La4Ag3Li (Pmm2)

La4Ag3Li was derived from La4Au3Zn (Pmm2) by replacing Zn by Li, then replacing Au by Ag.

We optimised the atoms and lattice with plane-wave r2SCAN in our DFT code, keeping the symmetry. We then ran the hybrid HSE06 (our DFT code) on the result. For comparison we relaxed it with PBEsol (our DFT code).

Computing times, on virtual CPUs of a shared Intel Xeon server
Method | k-points | One run
r2SCAN (our DFT code) | 10×9×4 | 2.9 min on 4 CPUs
r2SCAN (VASP) | 10×9×4 | not given
PBEsol (our DFT code) | 10×9×4 | 2.2 min on 2 CPUs
HSE06 (our DFT code) | 8×7×3 | 4.3 min on 6 CPUs
One run is the wall time to compute the 8-atom cell from scratch, at fixed geometry with those k-points, plus any analysis of its bands, orbitals and charges, which differs between methods.

HSE06 tends to make a metal's bands too wide and its moments too large, so a GGA is often nearer to measurement. The density of states is a broadened average over interpolated bands, and can be 20% or more from the value at the Fermi level itself.

The crystal is orthorhombic (Pmm2). Its primitive cell in POSCAR format:
La4Ag3Li
1.0
4.1087 0 0
0 4.9761 0
0 0 11.3051
Li La Ag
1 4 3
Direct
0.5 0.5 0.0758
0 0 0.9907
0 0.5 0.2909
0.5 0 0.4895
0.5 0.5 0.7783
0 0 0.706
0 0.5 0.5667
0.5 0 0.2036

Method | Formation energy (eV/atom) | Volume per atom (Å³) | Density of states at E_F (states/eV per atom)
r2SCAN | −0.156 | 28.89 | 0.92
HSE06 | n/a | n/a | 0.74
PBEsol | −0.125 | 27.06 | 1.09

It has no band gap in r2SCAN, and the states at the Fermi level are mainly La d. It has none in HSE06 either. The machine-learned potential PET-OMAD-S has no result, as it relaxes the crystal to another structure.